Relaxed structures: Ga4P3Sb

In Ga4P3Sb, one Sb atom in 4 was replaced by Sn or Te. All runs used one cell of 32 atoms, in which the atoms and the lattice relaxed.

Ga4P3Sb (P1), relaxed in r2SCAN:
32
Lattice="-6.5866 -5.9563 0.0004 -5.3901 1.9871 -6.7861 7.7844 -1.9853 -6.7845" pbc="T T T"
Ga -1.387 -3.969 -11.907
Sb 1.183 0.001 -11.453
Ga -4.707 -3.969 -10.003
Ga 1.88 -1.984 -10.002
P -2.367 -3.97 -9.705
P 4.22 -1.985 -9.705
P -2.367 0.001 -9.706
Ga -1.745 -5.955 -8.483
Ga -8.332 -3.969 -8.484
Ga -1.745 -1.984 -8.483
P 0.607 -5.956 -8.049
P -5.98 -3.97 -8.05
P 0.607 -1.985 -8.05
Ga -5.331 -5.955 -6.918
Ga 1.256 -3.97 -6.917
Ga -5.332 -1.984 -6.918
P -3.023 -5.956 -6.422
P -9.61 -3.97 -6.423
P 3.564 -3.971 -6.422
P -3.023 -1.985 -6.423
Ga -2.585 -3.97 -5.122
Ga 4.002 -1.985 -5.122
Ga -2.585 0.001 -5.122
Sb -0.013 -3.971 -4.667
Sb -6.601 -1.985 -4.668
Sb -0.014 0 -4.667
Ga -5.904 -3.97 -3.217
Ga 0.683 -1.985 -3.217
P -3.564 -3.971 -2.92
Ga -2.942 -1.985 -1.698
P -0.59 -1.985 -1.264
Ga -6.528 -5.956 -0.132

Ga4P3Sb (P1), relaxed in PBEsol:
32
Lattice="-6.5673 -5.9377 0.0005 -5.3752 1.9819 -6.7666 7.7619 -1.9793 -6.764" pbc="T T T"
Ga -1.388 -3.956 -11.873
Sb 1.178 0.001 -11.42
Ga -4.693 -3.956 -9.97
Ga 1.875 -1.977 -9.97
P -2.358 -3.957 -9.676
P 4.21 -1.979 -9.675
P -2.359 0.002 -9.677
Ga -1.739 -5.936 -8.458
Ga -8.307 -3.956 -8.46
Ga -1.739 -1.977 -8.459
P 0.604 -5.937 -8.023
P -5.965 -3.956 -8.024
P 0.603 -1.978 -8.024
Ga -5.314 -5.935 -6.899
Ga 1.253 -3.957 -6.898
Ga -5.315 -1.976 -6.9
P -3.012 -5.937 -6.405
P -9.58 -3.957 -6.406
P 3.556 -3.959 -6.404
P -3.012 -1.978 -6.405
Ga -2.582 -3.957 -5.108
Ga 3.986 -1.979 -5.107
Ga -2.582 0.002 -5.108
Sb -0.015 -3.959 -4.654
Sb -6.584 -1.978 -4.655
Sb -0.016 0 -4.655
Ga -5.886 -3.957 -3.205
Ga 0.682 -1.979 -3.204
P -3.551 -3.959 -2.911
Ga -2.933 -1.979 -1.694
P -0.59 -1.979 -1.258
Ga -6.508 -5.937 -0.133

Ga4P3Sb (P1), relaxed in r2SCAN+D3(BJ):
32
Lattice="-6.5559 -5.9272 0.0001 -5.3653 1.9775 -6.7539 7.7479 -1.9756 -6.7517" pbc="T T T"
Ga -1.384 -3.949 -11.851
Sb 1.176 0.001 -11.399
Ga -4.684 -3.95 -9.954
Ga 1.872 -1.975 -9.953
P -2.354 -3.95 -9.658
P 4.202 -1.975 -9.658
P -2.355 0.001 -9.659
Ga -1.737 -5.926 -8.442
Ga -8.293 -3.95 -8.443
Ga -1.737 -1.974 -8.443
P 0.603 -5.927 -8.009
P -5.954 -3.95 -8.011
P 0.603 -1.975 -8.01
Ga -5.306 -5.926 -6.885
Ga 1.25 -3.95 -6.885
Ga -5.307 -1.974 -6.886
P -3.008 -5.927 -6.392
P -9.565 -3.95 -6.393
P 3.548 -3.951 -6.392
P -3.009 -1.975 -6.393
Ga -2.575 -3.95 -5.098
Ga 3.981 -1.975 -5.098
Ga -2.575 0.002 -5.099
Sb -0.015 -3.952 -4.645
Sb -6.572 -1.975 -4.646
Sb -0.015 0 -4.646
Ga -5.876 -3.951 -3.201
Ga 0.681 -1.976 -3.2
P -3.545 -3.951 -2.905
Ga -2.928 -1.975 -1.69
P -0.589 -1.976 -1.257
Ga -6.498 -5.927 -0.132

Ga4P3Sb (started in P1), relaxed in HSE06:
{"group": "Cm", "cell": {"a": 13.2, "b": 3.979, "c": 6.905, "beta": 99.98}, "sites": [["Ga", "2a", 0.2462, 0.5, 0.2503], ["Ga", "2a", 0.2647, 0, 0.7549], ["Ga", "2a", 0.4913, 0, 0.4744], ["Ga", "2a", 0.4973, 0.5, 0.0194], ["P", "2a", 0.0618, 0.5, 0.1863], ["P", "2a", 0.3096, 0, 0.4304], ["P", "2a", 0.3154, 0.5, 0.9464], ["Sb", "2a", 0.0636, 0, 0.6879]]}

Sn substituting for Sb in Ga4P3Sb (P1), 1 in 4, relaxed in r2SCAN:
32
Lattice="-6.6227 -5.8681 -0.0195 -5.4379 1.9551 -6.8656 7.7995 -1.948 -6.8198" pbc="T T T"
Ga -1.444 -3.898 -12.019
Sb 1.144 0.078 -11.568
Ga 1.864 -1.914 -10.083
Ga -4.739 -3.821 -10.04
P -2.403 -3.911 -9.798
P 4.204 -1.946 -9.794
P -2.391 0.006 -9.803
Ga -1.781 -5.867 -8.551
Ga -8.399 -3.9 -8.583
Ga -1.771 -1.953 -8.557
P 0.579 -5.864 -8.134
P -6.049 -3.916 -8.121
P 0.586 -1.958 -8.148
Ga 1.244 -3.901 -6.954
Ga -5.384 -1.948 -6.986
Ga 1.238 -0.017 -6.976
P -3.085 -5.864 -6.501
P -9.678 -3.915 -6.515
P 3.566 -3.905 -6.488
P -3.08 -1.961 -6.504
Ga -2.597 -3.913 -5.174
Ga 3.997 -1.946 -5.164
Ga -2.621 -0.014 -5.184
Sn -0.061 -3.906 -4.767
Sb -6.663 -1.959 -4.739
Sb -0.04 -0.069 -4.72
Ga -5.944 -3.94 -3.247
Ga 0.713 -2.024 -3.179
P -3.611 -3.915 -2.973
Ga -2.967 -1.96 -1.728
P -0.611 -1.949 -1.27
Ga -6.553 -5.853 -0.148

Sn substituting for Sb in Ga4P3Sb (P1), 1 in 4, relaxed in PBEsol:
32
Lattice="-6.6065 -5.845 -0.0212 -5.4263 1.9473 -6.8498 7.7787 -1.9404 -6.801" pbc="T T T"
Ga -1.447 -3.884 -11.989
Sb 1.136 0.089 -11.539
Ga 1.858 -1.9 -10.059
Ga -4.729 -3.796 -10.009
P -2.398 -3.896 -9.774
P 4.192 -1.937 -9.77
P -2.384 0.005 -9.779
Ga -8.379 -3.884 -8.564
Ga -1.778 -5.844 -8.529
Ga -1.766 -1.946 -8.535
P 0.573 -5.84 -8.112
P -6.04 -3.901 -8.097
P 0.582 -1.953 -8.128
Ga -5.372 -1.939 -6.969
Ga 1.234 -0.02 -6.958
Ga 1.245 -3.887 -6.941
P -3.078 -5.84 -6.487
P -9.653 -3.901 -6.503
P 3.559 -3.89 -6.474
P -3.072 -1.955 -6.492
Ga -2.599 -3.898 -5.161
Ga 3.984 -1.939 -5.151
Ga -2.618 -0.015 -5.171
Sn -0.066 -3.89 -4.763
Sb -6.65 -1.951 -4.729
Sb -0.042 -0.079 -4.708
Ga -5.931 -3.929 -3.24
Ga 0.715 -2.025 -3.164
P -3.603 -3.9 -2.968
Ga -2.96 -1.952 -1.727
P -0.614 -1.94 -1.264
Ga -6.535 -5.83 -0.148

Sn substituting for Sb in Ga4P3Sb (P1), 1 in 4, relaxed in r2SCAN+D3(BJ):
32
Lattice="-6.5913 -5.8356 -0.0225 -5.4146 1.9435 -6.8343 7.7641 -1.9425 -6.7888" pbc="T T T"
Ga -1.439 -3.882 -11.966
Sb 1.135 0.077 -11.513
Ga -4.715 -3.805 -9.994
Ga 1.857 -1.909 -10.038
P -2.39 -3.893 -9.755
P 4.186 -1.94 -9.75
P -2.381 0.002 -9.758
Ga -1.771 -5.84 -8.514
Ga -8.361 -3.881 -8.547
Ga -1.762 -1.946 -8.518
P 0.576 -5.836 -8.1
P -6.023 -3.894 -8.085
P 0.582 -1.952 -8.111
Ga -5.36 -1.938 -6.955
Ga 1.24 -3.888 -6.926
Ga 1.232 -0.021 -6.946
P -3.069 -5.833 -6.475
P -9.634 -3.894 -6.489
P 3.552 -3.887 -6.461
P -3.066 -1.951 -6.477
Ga -2.588 -3.892 -5.152
Ga -2.61 -0.014 -5.16
Ga 3.976 -1.938 -5.141
Sn -0.063 -3.887 -4.749
Sb -6.634 -1.949 -4.719
Sb -0.04 -0.074 -4.701
Ga -5.916 -3.923 -3.236
Ga 0.71 -2.021 -3.163
P -3.593 -3.895 -2.962
Ga -2.953 -1.949 -1.722
P -0.61 -1.935 -1.263
Ga -6.522 -5.821 -0.148

Sn substituting for Sb in Ga4P3Sb (P1), 1 in 4, relaxed in HSE06:
32
Lattice="-6.636 -5.8704 -0.025 -5.4549 1.9564 -6.8871 7.8169 -1.957 -6.8378" pbc="T T T"
Ga -1.449 -3.906 -12.057
Sb 1.138 0.079 -11.599
Ga -4.748 -3.829 -10.067
Ga 1.867 -1.923 -10.115
P -2.406 -3.917 -9.829
P 4.213 -1.953 -9.824
P -2.4 0.003 -9.833
Ga -1.786 -5.877 -8.58
Ga -8.423 -3.903 -8.615
Ga -1.776 -1.957 -8.583
P 0.58 -5.874 -8.163
P 0.586 -1.964 -8.173
P -6.067 -3.916 -8.146
Ga 1.249 -3.915 -6.978
Ga -5.399 -1.949 -7.006
Ga 1.24 -0.024 -6.997
P -3.091 -5.869 -6.525
P -9.702 -3.915 -6.539
P 3.576 -3.911 -6.507
P -3.089 -1.961 -6.527
Ga -2.608 -3.915 -5.193
Ga 4.004 -1.95 -5.179
Ga -2.627 -0.014 -5.201
Sn -0.066 -3.912 -4.79
Sb -6.681 -1.96 -4.756
Sb -0.041 -0.078 -4.739
Ga -5.959 -3.95 -3.265
Ga 0.714 -2.038 -3.183
P -3.62 -3.918 -2.986
Ga -2.976 -1.961 -1.736
P -0.615 -1.946 -1.27
Ga -6.567 -5.855 -0.149

Te substituting for Sb in Ga4P3Sb (P1), 1 in 4, relaxed in r2SCAN:
32
Lattice="-6.6064 -5.9638 -0.0248 -5.3985 1.9523 -6.7988 7.8035 -2.0116 -6.8207" pbc="T T T"
Ga -1.398 -4.051 -11.974
Sb 1.177 -0.041 -11.512
Ga -4.691 -4.078 -10.022
Ga 1.894 -2.022 -10.043
P -2.357 -4.005 -9.765
P 4.235 -2.021 -9.745
P -2.351 -0.051 -9.735
Ga -1.754 -6.006 -8.545
Ga -8.355 -4.029 -8.516
Ga -1.748 -2.041 -8.51
P 0.603 -5.999 -8.107
P -5.995 -3.997 -8.097
P 0.607 -2.008 -8.084
Ga -5.332 -5.989 -6.971
Ga 1.309 -4.007 -7.042
Ga -5.333 -2.026 -6.938
P -3.022 -5.998 -6.479
P -9.629 -4.014 -6.46
P 3.579 -4.002 -6.452
P -3.02 -2.011 -6.451
Ga -2.713 -4.014 -5.171
Ga 3.989 -2.019 -5.149
Ga -2.614 -0.036 -5.131
Te -0.023 -3.977 -4.71
Sb -6.621 -1.996 -4.691
Sb -0.025 -0.004 -4.7
Ga -5.909 -3.987 -3.244
Ga 0.715 -1.93 -3.197
P -3.563 -3.984 -2.93
Ga -2.955 -1.996 -1.707
P -0.595 -1.999 -1.276
Ga -6.532 -5.973 -0.162

Te substituting for Sb in Ga4P3Sb (P1), 1 in 4, relaxed in PBEsol:
32
Lattice="-6.5778 -5.9484 -0.0271 -5.3878 1.9585 -6.7672 7.7848 -2.0259 -6.7888" pbc="T T T"
Ga -1.391 -4.049 -11.923
Sb 1.171 -0.048 -11.459
Ga -4.672 -4.068 -9.979
Ga 1.891 -2.025 -9.993
P -2.341 -4.002 -9.719
P 4.227 -2.031 -9.697
P -2.346 -0.052 -9.688
Ga -1.737 -6.001 -8.51
Ga -8.325 -4.016 -8.482
Ga -1.738 -2.038 -8.474
P 0.608 -6.002 -8.066
P -5.975 -3.986 -8.058
P 0.606 -2.009 -8.04
Ga 1.31 -4.01 -7.011
Ga -5.305 -5.974 -6.946
Ga -5.314 -2.018 -6.91
P -2.999 -5.991 -6.45
P -9.593 -3.997 -6.432
P 3.579 -4.009 -6.421
P -3.006 -2.005 -6.422
Ga -2.697 -4.006 -5.15
Ga 3.978 -2.026 -5.128
Ga -2.612 -0.031 -5.11
Te -0.019 -3.975 -4.689
Sb -6.601 -1.984 -4.668
Sb -0.028 -0.002 -4.68
Ga -5.886 -3.973 -3.228
Ga 0.712 -1.931 -3.185
P -3.545 -3.977 -2.914
Ga -2.943 -1.99 -1.701
P -0.594 -2.001 -1.265
Ga -6.503 -5.961 -0.169

Te substituting for Sb in Ga4P3Sb (P1), 1 in 4, relaxed in r2SCAN+D3(BJ):
32
Lattice="-6.5746 -5.9287 -0.019 -5.3623 1.936 -6.7712 7.7547 -1.9808 -6.7919" pbc="T T T"
Ga -1.395 -4.014 -11.919
Sb 1.17 -0.03 -11.467
Ga -4.666 -4.046 -9.975
Ga 1.882 -1.997 -9.997
P -2.345 -3.969 -9.722
P 4.21 -1.993 -9.704
P -2.333 -0.046 -9.695
Ga -1.75 -5.956 -8.504
Ga -8.308 -4.004 -8.475
Ga -1.738 -2.02 -8.472
P 0.591 -5.947 -8.07
P -5.964 -3.968 -8.06
P 0.601 -1.984 -8.048
Ga 1.294 -3.971 -7.008
Ga -5.307 -5.945 -6.935
Ga -5.303 -2.013 -6.905
P -3.007 -5.952 -6.449
P -9.573 -3.994 -6.431
P 3.555 -3.963 -6.424
P -3 -1.997 -6.424
Ga -2.705 -3.985 -5.144
Ga 3.961 -1.994 -5.125
Ga -2.6 -0.035 -5.108
Te -0.031 -3.944 -4.691
Sb -6.584 -1.987 -4.671
Sb -0.026 -0.001 -4.683
Ga -5.877 -3.964 -3.224
Ga 0.71 -1.914 -3.181
P -3.544 -3.958 -2.914
Ga -2.94 -1.984 -1.695
P -0.595 -1.985 -1.269
Ga -6.502 -5.939 -0.156

Te substituting for Sb in Ga4P3Sb (P1), 1 in 4, relaxed in HSE06:
32
Lattice="-6.5701 -5.9831 -0.0074 -5.3797 1.9905 -6.8229 7.7836 -2.0235 -6.8429" pbc="T T T"
Ga -1.379 -4.032 -12.008
Sb 1.183 -0.024 -11.547
Ga 1.895 -2.017 -10.077
Ga -4.663 -4.07 -10.044
P -2.327 -4.004 -9.785
P 4.237 -2.023 -9.775
P -2.337 -0.027 -9.764
Ga -1.733 -6.013 -8.563
Ga -8.319 -4.011 -8.533
Ga -1.735 -2.022 -8.539
P 0.624 -6.019 -8.118
P -5.958 -3.993 -8.107
P 0.62 -2.005 -8.104
Ga 1.307 -4.015 -7.058
Ga -5.298 -5.993 -6.978
Ga -5.311 -2.008 -6.956
P -2.983 -6.008 -6.483
P -9.577 -3.999 -6.464
P 3.581 -4.014 -6.461
P -2.993 -1.998 -6.47
Ga -2.709 -4.006 -5.183
Ga 3.976 -2.015 -5.166
Ga -2.604 -0.009 -5.154
Te -0.011 -3.998 -4.712
Sb -6.583 -1.992 -4.694
Sb -0.015 -0.002 -4.713
Ga -5.879 -3.993 -3.245
Ga 0.706 -1.939 -3.205
P -3.532 -3.996 -2.924
Ga -2.948 -1.991 -1.705
P -0.588 -2.01 -1.268
Ga -6.502 -5.99 -0.145
